Relaxed structures: Mg2SiO4

The amount of Na in Mg2SiO4 was varied, by putting it in place of one Mg atom (site 1 of 2) in cells of 28 and 14 atoms. In each cell the atoms and the lattice relaxed.

Na substituting for Mg (site 1 of 2) in Mg2SiO4 (P-3m1), 12.5% Na, spin-polarized, relaxed in PBEsol (Quantum ESPRESSO):
{"group": "C2/m", "cell": {"a": 10.319, "b": 5.976, "c": 9.726, "beta": 90.43}, "sites": [["Mg", "2b", 0, 0.5, 0], ["Mg", "4e", 0.25, 0.25, 0], ["Mg", "4f", 0.25, 0.25, 0.5], ["Mg", "4i", 0.003, 0, 0.2452], ["Na", "2d", 0, 0.5, 0.5], ["O", "4i", 0.1686, 0.5, 0.1133], ["O", "4i", 0.1795, 0.5, 0.6207], ["O", "4i", 0.1848, 0, 0.64], ["O", "4i", 0.1866, 0, 0.1318], ["O", "8j", 0.0953, 0.2837, 0.8601], ["O", "8j", 0.1027, 0.2757, 0.3476], ["Si", "4i", 0.1703, 0.5, 0.7864], ["Si", "4i", 0.1712, 0.5, 0.2808]]}

Na substituting for Mg (site 1 of 2) in Mg2SiO4 (P-3m1), 25% Na, relaxed in PBEsol (Quantum ESPRESSO):
{"group": "C2/m", "cell": {"a": 10.4, "b": 5.983, "c": 4.936, "beta": 91.54}, "sites": [["Mg", "2a", 0, 0, 0], ["Mg", "4f", 0.25, 0.25, 0.5], ["Na", "2d", 0, 0.5, 0.5], ["O", "4i", 0.1828, 0.5, 0.7336], ["O", "4i", 0.1843, 0, 0.7656], ["O", "8j", 0.1041, 0.2776, 0.1893], ["Si", "4i", 0.1752, 0.5, 0.0608]]}
